Relaxed structures: Y2GeAs

The outermost plane of Y on both faces of a (010) film of Y2GeAs was replaced by Sc, La or Lu. The film has 8 atoms in its cell. They relaxed, at the in-plane lattice that an earlier step gave it.

A (010) film of Y2GeAs, about 11 Å thick (on the ordered crystal's own axes), relaxed in PBEsol (GPAW):
8
Lattice="3.9686 0 0 0 4.1757 0 0 0 21.373" pbc="T T F"
As 2.976 2.088 6.424
Y 0.992 0 6.73
Y 2.976 2.088 9.245
Ge 0.992 0 9.752
Ge 2.976 0 11.621
Y 0.992 2.088 12.128
Y 2.976 0 14.643
As 0.992 2.088 14.949

A (010) film of Y2GeAs, about 11 Å thick (on the ordered crystal's own axes), relaxed in r2SCAN (VASP):
8
Lattice="3.9686 0 0 0 4.1757 0 0 0 21.373" pbc="T T F"
As 2.976 2.088 6.368
Y 0.992 0 6.655
Y 2.976 2.088 9.226
Ge 0.992 0 9.726
Ge 2.976 0 11.647
Y 0.992 2.088 12.147
Y 2.976 0 14.718
As 0.992 2.088 15.005

A (010) film of Y2GeAs, about 11 Å thick (on the ordered crystal's own axes), with Sc for the outermost Y, relaxed in PBEsol (GPAW):
8
Lattice="3.9686 0 0 0 4.1757 0 0 0 21.5302" pbc="T T F"
As 2.976 2.088 6.566
Sc 0.992 0 6.938
Y 2.976 2.088 9.33
Ge 0.992 0 9.822
Ge 2.976 0 11.709
Y 0.992 2.088 12.201
Sc 2.976 0 14.592
As 0.992 2.088 14.964

A (010) film of Y2GeAs, about 11 Å thick (on the ordered crystal's own axes), with Sc for the outermost Y, relaxed in r2SCAN (VASP):
8
Lattice="3.9686 0 0 0 4.1757 0 0 0 21.5302" pbc="T T F"
As 2.976 2.088 6.518
Sc 0.992 0 6.871
Y 2.976 2.088 9.309
Ge 0.992 0 9.797
Ge 2.976 0 11.733
Y 0.992 2.088 12.221
Sc 2.976 0 14.659
As 0.992 2.088 15.012

A (010) film of Y2GeAs, about 11 Å thick (on the ordered crystal's own axes), with Lu for the outermost Y, relaxed in PBEsol (GPAW):
8
Lattice="3.9686 0 0 0 4.1757 0 0 0 21.5302" pbc="T T F"
As 2.976 2.088 6.517
Lu 0.992 0 6.874
Y 2.976 2.088 9.33
Ge 0.992 0 9.827
Ge 2.976 0 11.704
Y 0.992 2.088 12.2
Lu 2.976 0 14.657
As 0.992 2.088 15.013

A (010) film of Y2GeAs, about 11 Å thick (on the ordered crystal's own axes), with Lu for the outermost Y, relaxed in r2SCAN (VASP):
8
Lattice="3.9686 0 0 0 4.1757 0 0 0 21.5302" pbc="T T F"
As 2.976 2.088 6.466
Lu 0.992 0 6.799
Y 2.976 2.088 9.31
Ge 0.992 0 9.793
Ge 2.976 0 11.737
Y 0.992 2.088 12.22
Lu 2.976 0 14.732
As 0.992 2.088 15.064
